Relaxed structures: Cs4CdNi3F12

In Cs4CdNi3F12, every Cd atom was replaced by Mn or Hg. Each began in the structure of Cs4CdNi3F12, and the atoms and the lattice relaxed within its symmetry.

Cs4CdNi3F12 (R-3m), spin-polarized, relaxed in PBE (CP2K):
{"group": "R-3m", "cell": {"a": 6.34, "c": 30.562}, "sites": [["Cd", "3a", 0, 0, 0], ["Cs", "6c", 0, 0, 0.1296], ["Cs", "6c", 0, 0, 0.286], ["F", "18h", 0.0157, 0.5078, 0.2916], ["F", "18h", 0.0544, 0.5272, 0.1228], ["Ni", "3b", 0, 0, 0.5], ["Ni", "6c", 0, 0, 0.4105]]}

Cs4MnNi3F12 (R-3m), spin-polarized, relaxed in PBEsol (GPAW):
{"group": "R-3m", "cell": {"a": 6.102, "c": 29.616}, "sites": [["Cs", "6c", 0, 0, 0.1288], ["Cs", "6c", 0, 0, 0.2869], ["F", "18h", 0.0063, 0.5031, 0.2929], ["F", "18h", 0.0481, 0.5241, 0.1222], ["Mn", "3a", 0, 0, 0], ["Ni", "3b", 0, 0, 0.5], ["Ni", "6c", 0, 0, 0.4092]]}

Cs4MnNi3F12 (R-3m), spin-polarized, relaxed in PBE (CP2K):
{"group": "R-3m", "cell": {"a": 6.273, "c": 30.226}, "sites": [["Cs", "6c", 0, 0, 0.1289], ["Cs", "6c", 0, 0, 0.2865], ["F", "18h", 0.0058, 0.5029, 0.2932], ["F", "18h", 0.0533, 0.5267, 0.122], ["Mn", "3a", 0, 0, 0], ["Ni", "3b", 0, 0, 0.5], ["Ni", "6c", 0, 0, 0.4089]]}

Cs4HgNi3F12 (R-3m), spin-polarized, relaxed in PBEsol (GPAW):
{"group": "R-3m", "cell": {"a": 6.2, "c": 30.191}, "sites": [["Cs", "6c", 0, 0, 0.1294], ["Cs", "6c", 0, 0, 0.2865], ["F", "18h", 0.0217, 0.5109, 0.2901], ["F", "18h", 0.0496, 0.5248, 0.1234], ["Hg", "3a", 0, 0, 0], ["Ni", "3b", 0, 0, 0.5], ["Ni", "6c", 0, 0, 0.4121]]}

Cs4HgNi3F12 (R-3m), spin-polarized, relaxed in PBE (CP2K):
{"group": "R-3m", "cell": {"a": 6.391, "c": 30.799}, "sites": [["Cs", "6c", 0, 0, 0.1295], ["Cs", "6c", 0, 0, 0.2862], ["F", "18h", 0.0227, 0.5114, 0.2903], ["F", "18h", 0.0557, 0.5279, 0.1232], ["Hg", "3a", 0, 0, 0], ["Ni", "3b", 0, 0, 0.5], ["Ni", "6c", 0, 0, 0.4117]]}
